Crystal record: Rh2CoSi (I4/mmm)

This crystal was modelled from Rh2CoSn (I4/mmm) by replacing Sn by Si.

The geometry is from PBEsol (VASP, 500 eV cutoff) under symmetry constraints. Single-point runs followed with the hybrid HSE06 (our DFT code).

Computing times, on virtual CPUs of a shared AMD EPYC server
Method | k-points | One run
PBEsol (VASP) | 14×14×14 | not given
MVS (VASP) | 14×14×14 | not given
HSE06 (our DFT code) | 11×11×11 | 32 s on 12 CPUs
RPA@PBEsol (VASP) | n/a | not given
PBEsol+DMFT (w2dynamics) | 16×16×16 | not given
One run is the wall time to compute the 4-atom cell from scratch, at fixed geometry with those k-points, plus any analysis of its bands, orbitals and charges, which differs between methods. The RPA's time for a cell covers about twenty starts of its program, on the primitive cell and several k-meshes, which count as one run. DMFT's k-points and times are for primitive cells, which can have fewer atoms, and one run covers its bands and all the iterations of its loop.

A machine-learned potential finds that this structure, once disturbed, distorts and gains at least 49 meV per atom. The anisotropy is the energy with the spins across an axis, as a mean over such directions, less that with them along it. Here that axis is the crystal's main axis of symmetry. It is the spin-orbit part alone, with no dipolar or shape energy, for a perfectly ordered crystal at 0 K, from the magnetic force theorem on a finer k-mesh than the one listed (in the first method, 23×23×23). In tests on 17 metals, PBEsol gave the measured sign for 16, but came within a factor of two for only 10. HSE06 tends to make a metal's bands too wide and its moments too large, so a GGA is often nearer to measurement. Bulk Rh2CoSi was computed with parallel spins. At its relaxed geometry under PBEsol, the lower of two antiparallel starts ends about 75 meV per magnetic atom higher, and no other order was tried.

The crystal is tetragonal, I4/mmm (No. 139), with a = 3.846 Å, c = 6.652 Å. Its sites are Co 2a (0, 0, 0); Rh 4d (0, 1/2, 1/4); Si 2b (0, 0, 1/2).

At 0 K, PBEsol finds no imaginary vibration at the zone centre, though the machine-learned potential PET-OMat-S finds it unstable, with imaginary vibration in a supercell of 32 atoms (down to 117i cm⁻¹). The RPA's numerical error is about 5 meV per atom in a crystal with a clear gap and 15 in one without (40 in a magnetic metal), or at times three times that, so it doesn't resolve smaller differences. Its formation energies count from magnetic elements whose own energies can be 0.1 to 0.2 eV per atom off. In RPA@PBEsol (VASP), at the PBEsol geometry and so with some strain energy, this crystal's formation energy from the elements is −0.412 eV/atom.

Formation energy (eV/atom): PBEsol gives −0.443
Spin moment per atom (μB): PBEsol gives 0.52, HSE06 gives 0.58
Volume per atom (Å³): PBEsol gives 12.30
Magnetocrystalline anisotropy (positive for an easy axis), in meV/atom: PBEsol gives −0.174

It has no band gap in PBEsol, and the states at the Fermi level are mainly Co d and Rh d. It has none in HSE06 either. r2SCAN in our DFT code has no result, as it relaxes the parent to another structure. r2SCAN in the program GPAW has no result, as it relaxes the parent to another structure. Dynamical mean-field theory (PBEsol+DMFT in w2dynamics; U = 7.3 eV and J = 0.88 eV on Co d; U = 4.5 eV and J = 0.67 eV on Rh d) describes the paramagnet at 600 K. Such results depend on U and J. The paramagnet is a metal whose quasiparticles are damped, so its mass enhancement is rough. It has a mass enhancement of 2.6 and unscreened d moments of up to 1.3 μB.